Relaxed structures: Li2CaGeO4

Films of Li2CaGeO4 with (100) faces were cut to different thicknesses. Each has the bulk's composition, and bare surfaces. The in-plane lattice was held at the bulk's, and all atoms relaxed.

The (100) surface of Li2CaGeO4 (I-42m), 5.1 Å film, relaxed in PBEsol (VASP):
16
Lattice="6.5619 0 0 0 5.1259 0 0 0 17.6463" pbc="T T F"
O 4.625 1.801 6.58
O 1.936 3.325 6.58
Ca 0 2.563 7.348
Ge 3.281 2.563 7.386
Li 4.623 0.382 7.846
Li 1.939 4.744 7.846
O 2.563 1.316 8.485
O 3.999 3.81 8.485
O 5.844 1.247 9.161
O 0.718 3.879 9.161
Li 1.342 2.181 9.8
Li 5.22 2.945 9.8
Ge 0 0 10.26
Ca 3.281 0 10.298
O 1.344 0.762 11.066
O 5.217 4.364 11.066

The (100) surface of Li2CaGeO4 (I-42m), 7.7 Å film, relaxed in PBEsol (VASP):
24
Lattice="6.5619 0 0 0 5.1259 0 0 0 20.2093" pbc="T T F"
O 4.631 1.792 6.56
O 1.931 3.334 6.56
Ge 3.281 2.563 7.357
Ca 0 2.563 7.539
Li 4.649 0.267 7.633
Li 1.913 4.859 7.633
O 2.438 1.385 8.455
O 4.123 3.741 8.455
O 5.579 1.071 9.1
O 0.983 4.055 9.1
Ge 0 0 10.105
Ca 3.281 0 10.105
Li 1.726 2.563 10.105
Li 4.836 2.563 10.105
O 0.983 1.071 11.109
O 5.579 4.055 11.109
O 4.123 1.385 11.755
O 2.438 3.741 11.755
Li 1.913 0.267 12.576
Li 4.649 4.859 12.576
Ca 0 2.563 12.67
Ge 3.281 2.563 12.852
O 1.931 1.792 13.649
O 4.631 3.334 13.649

The (100) surface of Li2CaGeO4 (I-42m), 10.3 Å film, relaxed in PBEsol (VASP):
32
Lattice="6.5619 0 0 0 5.1259 0 0 0 22.7723" pbc="T T F"
O 4.623 1.81 6.576
O 1.939 3.316 6.576
Ge 3.281 2.563 7.391
Ca 0 2.563 7.452
Li 4.596 0.323 7.739
Li 1.966 4.803 7.739
O 2.523 1.344 8.509
O 4.039 3.782 8.509
O 5.69 1.138 9.079
O 0.872 3.988 9.079
Li 1.695 2.484 9.99
Li 4.867 2.642 9.99
Ge 0 0 10.102
Ca 3.281 0 10.285
O 1.083 0.955 11.132
O 5.478 4.171 11.132
O 4.364 1.608 11.64
O 2.198 3.518 11.64
Ca 0 2.563 12.488
Ge 3.281 2.563 12.671
Li 4.976 0.079 12.783
Li 1.586 5.047 12.783
O 2.409 1.425 13.693
O 4.153 3.701 13.693
O 5.804 1.219 14.264
O 0.758 3.907 14.264
Li 1.315 2.24 15.033
Li 5.247 2.886 15.033
Ca 3.281 0 15.32
Ge 0 0 15.381
O 1.342 0.753 16.196
O 5.22 4.373 16.196

The (100) surface of Li2CaGeO4 (I-42m), 12.8 Å film, relaxed in PBEsol (VASP):
40
Lattice="6.5619 0 0 0 5.1259 0 0 0 25.3352" pbc="T T F"
O 4.625 1.8 6.567
O 1.937 3.326 6.567
Ge 3.281 2.563 7.376
Ca 0 2.563 7.487
Li 4.633 0.29 7.677
Li 1.929 4.836 7.677
O 2.472 1.364 8.478
O 4.09 3.762 8.478
O 5.645 1.101 9.082
O 0.917 4.025 9.082
Li 1.681 2.516 10.032
Li 4.881 2.61 10.032
Ge 0 0 10.111
Ca 3.281 0 10.184
O 1.03 1.017 11.138
O 5.531 4.109 11.138
O 4.283 1.54 11.626
O 2.279 3.586 11.626
Li 1.638 0 12.668
Li 4.924 0 12.668
Ca 0 2.563 12.668
Ge 3.281 2.563 12.668
O 2.279 1.54 13.709
O 4.283 3.586 13.709
O 5.531 1.017 14.197
O 1.03 4.109 14.197
Ge 0 0 15.224
Ca 3.281 0 15.152
Li 4.881 2.516 15.303
Li 1.681 2.61 15.303
O 0.917 1.101 16.253
O 5.645 4.025 16.253
O 4.09 1.364 16.857
O 2.472 3.762 16.857
Li 1.929 0.29 17.658
Li 4.633 4.836 17.658
Ca 0 2.563 17.848
Ge 3.281 2.563 17.959
O 1.937 1.8 18.768
O 4.625 3.326 18.768
